Relaxed structures: SbNbTe4

A uniaxial stress strained a sheet of SbNbTe4 in its plane, at right angles to a shortest lattice vector. Positive strain is tensile. The atoms and the rest of the lattice relaxed, so that the only stress is the imposed one.

A sheet of SbNbTe4, relaxed in PBEsol (VASP):
6
Lattice="0 3.676 0 -6.1748 0 0 0 0 17.8195" pbc="T T F"
Te -3.848 0 6.525
Te -0.245 1.838 7.395
Sb -2.827 1.838 8.79
Nb -5.068 0 9.104
Te -1.309 0 10.665
Te -4.977 1.838 11.269

A sheet of SbNbTe4, +1% uniaxial strain in its plane, at right angles to a shortest lattice vector, relaxed in PBEsol (VASP):
6
Lattice="0 3.6651 0 -6.2364 0 0 0 0 17.8195" pbc="T T F"
Te -3.903 0 6.531
Te -0.247 1.833 7.402
Sb -2.86 1.833 8.788
Nb -5.123 0 9.102
Te -1.3 0 10.659
Te -5.023 1.833 11.267

A sheet of SbNbTe4, +2% uniaxial strain in its plane, at right angles to a shortest lattice vector, relaxed in PBEsol (VASP):
6
Lattice="0 3.6543 0 -6.2981 0 0 0 0 17.8195" pbc="T T F"
Te -3.957 0 6.537
Te -0.248 1.827 7.41
Sb -2.894 1.827 8.783
Nb -5.178 0 9.1
Te -1.291 0 10.652
Te -5.071 1.827 11.266

A sheet of SbNbTe4, +3% uniaxial strain in its plane, at right angles to a shortest lattice vector, relaxed in PBEsol (VASP):
6
Lattice="0 3.6456 0 -6.3599 0 0 0 0 17.8195" pbc="T T F"
Te -4.008 0 6.544
Te -0.247 1.823 7.418
Sb -2.928 1.823 8.777
Nb -5.233 0 9.1
Te -1.285 0 10.643
Te -5.12 1.823 11.265

A sheet of SbNbTe4, +3% uniaxial strain in its plane, at right angles to a shortest lattice vector, other dimensions held, relaxed in PBEsol (VASP):
6
Lattice="0 3.6762 0 -6.3599 0 0 0 0 17.8195" pbc="T T F"
Te -3.992 0 6.557
Te -0.237 1.838 7.424
Sb -2.923 1.838 8.776
Nb -5.232 0 9.104
Te -1.3 0 10.63
Te -5.137 1.838 11.258
